Relaxed structures: Sr2GeO4

In Sr2GeO4, every Sr atom was replaced by Ca, Ba or Pb. Each began in the structure of Sr2GeO4, and the atoms and the lattice relaxed within its symmetry.

Sr2GeO4 (P21/c), relaxed in r2SCAN (VASP):
{"group": "P2_1/c", "cell": {"a": 5.854, "b": 7.234, "c": 11.105, "beta": 116.89}, "sites": [["Ge", "4e", 0.347, 0.2171, 0.5821], ["O", "4e", 0.1436, 0.1689, 0.1379], ["O", "4e", 0.265, 0.1708, 0.925], ["O", "4e", 0.2751, 0.5176, 0.0612], ["O", "4e", 0.3267, 0.7471, 0.3082], ["Sr", "4e", 0.019, 0.0026, 0.3002], ["Sr", "4e", 0.2993, 0.6532, 0.571]]}

Ca2GeO4 (P21/c), relaxed in r2SCAN (VASP):
{"group": "P2_1/c", "cell": {"a": 5.666, "b": 6.906, "c": 10.447, "beta": 115.93}, "sites": [["Ca", "4e", 0.0057, 0.5008, 0.7957], ["Ca", "4e", 0.2822, 0.6512, 0.5639], ["Ge", "4e", 0.3591, 0.2161, 0.5823], ["O", "4e", 0.1404, 0.1606, 0.1354], ["O", "4e", 0.2658, 0.5245, 0.0497], ["O", "4e", 0.2919, 0.1567, 0.9221], ["O", "4e", 0.3089, 0.7405, 0.7952]]}

Ca2GeO4 (P21/c), relaxed in PBEsol (VASP):
{"group": "P2_1/c", "cell": {"a": 5.641, "b": 6.877, "c": 10.407, "beta": 115.94}, "sites": [["Ca", "4e", 0.0054, 0.5014, 0.7949], ["Ca", "4e", 0.2815, 0.6513, 0.5638], ["Ge", "4e", 0.3597, 0.2158, 0.582], ["O", "4e", 0.1384, 0.1607, 0.1352], ["O", "4e", 0.265, 0.5261, 0.0472], ["O", "4e", 0.2936, 0.1545, 0.9217], ["O", "4e", 0.3069, 0.7399, 0.793]]}

Ba2GeO4 (P21/c), relaxed in r2SCAN (VASP):
{"group": "P2_1/c", "cell": {"a": 6.013, "b": 7.611, "c": 11.829, "beta": 118.13}, "sites": [["Ba", "4e", 0.0352, 0.5009, 0.8027], ["Ba", "4e", 0.3188, 0.6579, 0.5793], ["Ge", "4e", 0.3364, 0.2208, 0.5808], ["O", "4e", 0.1454, 0.1803, 0.14], ["O", "4e", 0.2321, 0.1819, 0.927], ["O", "4e", 0.2985, 0.508, 0.0727], ["O", "4e", 0.3446, 0.723, 0.3238]]}

Ba2GeO4 (P21/c), relaxed in PBEsol (VASP):
{"group": "P2_1/c", "cell": {"a": 5.986, "b": 7.548, "c": 11.694, "beta": 117.85}, "sites": [["Ba", "4e", 0.0313, 0.0001, 0.3022], ["Ba", "4e", 0.3157, 0.6576, 0.5779], ["Ge", "4e", 0.3373, 0.22, 0.5807], ["O", "4e", 0.1427, 0.1778, 0.139], ["O", "4e", 0.2384, 0.1804, 0.9259], ["O", "4e", 0.2925, 0.5105, 0.0707], ["O", "4e", 0.3414, 0.7277, 0.3208]]}

Pb2GeO4 (P21/c), relaxed in PBEsol (VASP):
{"group": "P2_1/c", "cell": {"a": 5.905, "b": 7.405, "c": 11.527, "beta": 118.42}, "sites": [["Ge", "4e", 0.3383, 0.1987, 0.5782], ["O", "4e", 0.1225, 0.2186, 0.1326], ["O", "4e", 0.2799, 0.5324, 0.036], ["O", "4e", 0.2822, 0.1854, 0.9323], ["O", "4e", 0.3401, 0.7299, 0.795], ["Pb", "4e", 0.0347, 0.519, 0.794], ["Pb", "4e", 0.3121, 0.6671, 0.5736]]}

Ba2GeO4 (P21/c), held on the lattice of Sr2GeO4, relaxed in r2SCAN (VASP):
{"group": "P2_1/c", "cell": {"a": 5.855, "b": 7.234, "c": 11.106, "beta": 116.9}, "sites": [["Ba", "4e", 0.039, 0.5092, 0.8072], ["Ba", "4e", 0.3281, 0.6466, 0.5862], ["Ge", "4e", 0.3375, 0.2226, 0.5796], ["O", "4e", 0.1441, 0.1738, 0.1424], ["O", "4e", 0.2193, 0.1808, 0.918], ["O", "4e", 0.3142, 0.5149, 0.0834], ["O", "4e", 0.3462, 0.7056, 0.3325]]}

Ba2GeO4 (P21/c), held on the lattice of Sr2GeO4, relaxed in PBEsol (VASP):
{"group": "P2_1/c", "cell": {"a": 5.83, "b": 7.2, "c": 11.032, "beta": 116.76}, "sites": [["Ba", "4e", 0.0367, 0.5083, 0.8069], ["Ba", "4e", 0.326, 0.6456, 0.5848], ["Ge", "4e", 0.3377, 0.2214, 0.5795], ["O", "4e", 0.1403, 0.1725, 0.1409], ["O", "4e", 0.2231, 0.1801, 0.9168], ["O", "4e", 0.3102, 0.5175, 0.0821], ["O", "4e", 0.3435, 0.7082, 0.3307]]}
